Relaxed structures: Ti2W2AlC3

A uniaxial stress strained Ti2W2AlC3 along [0001]. Positive strain is tensile. The atoms and the rest of the lattice relaxed, so that the only stress is the imposed one.

Ti2W2AlC3 (P3m1), -2% uniaxial strain along [0001], relaxed in r2SCAN (VASP):
{"group": "P3m1", "cell": {"a": 3.062, "c": 23.242}, "sites": [["Al", "1a", 0, 0, 0.7489], ["Al", "1c", "2/3", "1/3", 0.2506], ["C", "1a", 0, 0, 0.1096], ["C", "1a", 0, 0, 0.3911], ["C", "1b", "1/3", "2/3", 0.5002], ["C", "1b", "1/3", "2/3", 0.9996], ["C", "1c", "2/3", "1/3", 0.6079], ["C", "1c", "2/3", "1/3", 0.8899], ["Ti", "1a", 0, 0, 0.555], ["Ti", "1b", "1/3", "2/3", 0.1563], ["Ti", "1b", "1/3", "2/3", 0.3447], ["Ti", "1b", "1/3", "2/3", 0.8432], ["W", "1a", 0, 0, 0.9422], ["W", "1b", "1/3", "2/3", 0.6586], ["W", "1c", "2/3", "1/3", 0.0571], ["W", "1c", "2/3", "1/3", 0.4453]]}

Ti2W2AlC3 (P3m1), -2% uniaxial strain along [0001], relaxed in PBE (VASP):
{"group": "P3m1", "cell": {"a": 3.071, "c": 23.293}, "sites": [["Al", "1a", 0, 0, 0.7491], ["Al", "1c", "2/3", "1/3", 0.2506], ["C", "1a", 0, 0, 0.1098], ["C", "1a", 0, 0, 0.391], ["C", "1b", "1/3", "2/3", 0.5001], ["C", "1b", "1/3", "2/3", 0.9997], ["C", "1c", "2/3", "1/3", 0.6077], ["C", "1c", "2/3", "1/3", 0.8899], ["Ti", "1a", 0, 0, 0.5549], ["Ti", "1b", "1/3", "2/3", 0.1562], ["Ti", "1b", "1/3", "2/3", 0.3448], ["Ti", "1b", "1/3", "2/3", 0.8435], ["W", "1a", 0, 0, 0.9424], ["W", "1b", "1/3", "2/3", 0.6582], ["W", "1c", "2/3", "1/3", 0.0571], ["W", "1c", "2/3", "1/3", 0.4452]]}

Ti2W2AlC3 (P3m1), -1% uniaxial strain along [0001], relaxed in r2SCAN (VASP):
{"group": "P3m1", "cell": {"a": 3.054, "c": 23.479}, "sites": [["Al", "1a", 0, 0, 0.7487], ["Al", "1c", "2/3", "1/3", 0.2506], ["C", "1a", 0, 0, 0.1093], ["C", "1a", 0, 0, 0.3915], ["C", "1b", "1/3", "2/3", 0.5002], ["C", "1b", "1/3", "2/3", 0.9996], ["C", "1c", "2/3", "1/3", 0.6076], ["C", "1c", "2/3", "1/3", 0.8902], ["Ti", "1a", 0, 0, 0.5548], ["Ti", "1b", "1/3", "2/3", 0.1558], ["Ti", "1b", "1/3", "2/3", 0.3452], ["Ti", "1b", "1/3", "2/3", 0.8436], ["W", "1a", 0, 0, 0.9424], ["W", "1b", "1/3", "2/3", 0.6581], ["W", "1c", "2/3", "1/3", 0.0569], ["W", "1c", "2/3", "1/3", 0.4455]]}

Ti2W2AlC3 (P3m1), -1% uniaxial strain along [0001], relaxed in PBE (VASP):
{"group": "P3m1", "cell": {"a": 3.064, "c": 23.53}, "sites": [["Al", "1a", 0, 0, 0.7489], ["Al", "1c", "2/3", "1/3", 0.2506], ["C", "1a", 0, 0, 0.1094], ["C", "1a", 0, 0, 0.3914], ["C", "1b", "1/3", "2/3", 0.5001], ["C", "1b", "1/3", "2/3", 0.9997], ["C", "1c", "2/3", "1/3", 0.6074], ["C", "1c", "2/3", "1/3", 0.8901], ["Ti", "1a", 0, 0, 0.5547], ["Ti", "1b", "1/3", "2/3", 0.1556], ["Ti", "1b", "1/3", "2/3", 0.3453], ["Ti", "1b", "1/3", "2/3", 0.8439], ["W", "1a", 0, 0, 0.9425], ["W", "1b", "1/3", "2/3", 0.6577], ["W", "1c", "2/3", "1/3", 0.0569], ["W", "1c", "2/3", "1/3", 0.4455]]}

Ti2W2AlC3 (P3m1), +1% uniaxial strain along [0001], relaxed in r2SCAN (VASP):
{"group": "P3m1", "cell": {"a": 3.041, "c": 23.953}, "sites": [["Al", "1a", 0, 0, 0.7482], ["Al", "1c", "2/3", "1/3", 0.2507], ["C", "1a", 0, 0, 0.1086], ["C", "1a", 0, 0, 0.3923], ["C", "1b", "1/3", "2/3", 0.5003], ["C", "1b", "1/3", "2/3", 0.9995], ["C", "1c", "2/3", "1/3", 0.607], ["C", "1c", "2/3", "1/3", 0.8907], ["Ti", "1a", 0, 0, 0.5546], ["Ti", "1b", "1/3", "2/3", 0.1548], ["Ti", "1b", "1/3", "2/3", 0.3463], ["Ti", "1b", "1/3", "2/3", 0.8446], ["W", "1a", 0, 0, 0.9428], ["W", "1b", "1/3", "2/3", 0.6573], ["W", "1c", "2/3", "1/3", 0.0565], ["W", "1c", "2/3", "1/3", 0.446]]}

Ti2W2AlC3 (P3m1), +1% uniaxial strain along [0001], relaxed in PBE (VASP):
{"group": "P3m1", "cell": {"a": 3.05, "c": 24.006}, "sites": [["Al", "1a", 0, 0, 0.7484], ["Al", "1c", "2/3", "1/3", 0.2507], ["C", "1a", 0, 0, 0.1087], ["C", "1a", 0, 0, 0.3923], ["C", "1b", "1/3", "2/3", 0.5002], ["C", "1b", "1/3", "2/3", 0.9996], ["C", "1c", "2/3", "1/3", 0.6068], ["C", "1c", "2/3", "1/3", 0.8907], ["Ti", "1a", 0, 0, 0.5545], ["Ti", "1b", "1/3", "2/3", 0.1545], ["Ti", "1b", "1/3", "2/3", 0.3465], ["Ti", "1b", "1/3", "2/3", 0.8449], ["W", "1a", 0, 0, 0.9429], ["W", "1b", "1/3", "2/3", 0.6569], ["W", "1c", "2/3", "1/3", 0.0565], ["W", "1c", "2/3", "1/3", 0.446]]}

Ti2W2AlC3 (P3m1), +2% uniaxial strain along [0001], relaxed in r2SCAN (VASP):
{"group": "P3m1", "cell": {"a": 3.035, "c": 24.19}, "sites": [["Al", "1a", 0, 0, 0.748], ["Al", "1c", "2/3", "1/3", 0.2507], ["C", "1a", 0, 0, 0.1082], ["C", "1a", 0, 0, 0.3927], ["C", "1b", "1/3", "2/3", 0.5003], ["C", "1b", "1/3", "2/3", 0.9995], ["C", "1c", "2/3", "1/3", 0.6067], ["C", "1c", "2/3", "1/3", 0.891], ["Ti", "1a", 0, 0, 0.5544], ["Ti", "1b", "1/3", "2/3", 0.1542], ["Ti", "1b", "1/3", "2/3", 0.3469], ["Ti", "1b", "1/3", "2/3", 0.8451], ["W", "1a", 0, 0, 0.9429], ["W", "1b", "1/3", "2/3", 0.6568], ["W", "1c", "2/3", "1/3", 0.0563], ["W", "1c", "2/3", "1/3", 0.4463]]}

Ti2W2AlC3 (P3m1), +2% uniaxial strain along [0001], relaxed in PBE (VASP):
{"group": "P3m1", "cell": {"a": 3.045, "c": 24.243}, "sites": [["Al", "1a", 0, 0, 0.7482], ["Al", "1c", "2/3", "1/3", 0.2507], ["C", "1a", 0, 0, 0.1083], ["C", "1a", 0, 0, 0.3928], ["C", "1b", "1/3", "2/3", 0.5003], ["C", "1b", "1/3", "2/3", 0.9995], ["C", "1c", "2/3", "1/3", 0.6065], ["C", "1c", "2/3", "1/3", 0.891], ["Ti", "1a", 0, 0, 0.5544], ["Ti", "1b", "1/3", "2/3", 0.154], ["Ti", "1b", "1/3", "2/3", 0.3471], ["Ti", "1b", "1/3", "2/3", 0.8454], ["W", "1a", 0, 0, 0.943], ["W", "1b", "1/3", "2/3", 0.6564], ["W", "1c", "2/3", "1/3", 0.0562], ["W", "1c", "2/3", "1/3", 0.4462]]}

Ti2W2AlC3 (P3m1), +2% uniaxial strain along [0001], other dimensions held, relaxed in r2SCAN (VASP):
{"group": "P3m1", "cell": {"a": 3.047, "c": 24.19}, "sites": [["Al", "1a", 0, 0, 0.7479], ["Al", "1c", "2/3", "1/3", 0.2507], ["C", "1a", 0, 0, 0.108], ["C", "1a", 0, 0, 0.3929], ["C", "1b", "1/3", "2/3", 0.5003], ["C", "1b", "1/3", "2/3", 0.9994], ["C", "1c", "2/3", "1/3", 0.6067], ["C", "1c", "2/3", "1/3", 0.8911], ["Ti", "1a", 0, 0, 0.5545], ["Ti", "1b", "1/3", "2/3", 0.1539], ["Ti", "1b", "1/3", "2/3", 0.3472], ["Ti", "1b", "1/3", "2/3", 0.8453], ["W", "1a", 0, 0, 0.9429], ["W", "1b", "1/3", "2/3", 0.6566], ["W", "1c", "2/3", "1/3", 0.0561], ["W", "1c", "2/3", "1/3", 0.4464]]}

Ti2W2AlC3 (P3m1), +2% uniaxial strain along [0001], other dimensions held, relaxed in PBE (VASP):
{"group": "P3m1", "cell": {"a": 3.057, "c": 24.243}, "sites": [["Al", "1a", 0, 0, 0.7481], ["Al", "1c", "2/3", "1/3", 0.2507], ["C", "1a", 0, 0, 0.108], ["C", "1a", 0, 0, 0.393], ["C", "1b", "1/3", "2/3", 0.5003], ["C", "1b", "1/3", "2/3", 0.9995], ["C", "1c", "2/3", "1/3", 0.6065], ["C", "1c", "2/3", "1/3", 0.8911], ["Ti", "1a", 0, 0, 0.5544], ["Ti", "1b", "1/3", "2/3", 0.1536], ["Ti", "1b", "1/3", "2/3", 0.3474], ["Ti", "1b", "1/3", "2/3", 0.8456], ["W", "1a", 0, 0, 0.943], ["W", "1b", "1/3", "2/3", 0.6563], ["W", "1c", "2/3", "1/3", 0.0561], ["W", "1c", "2/3", "1/3", 0.4463]]}
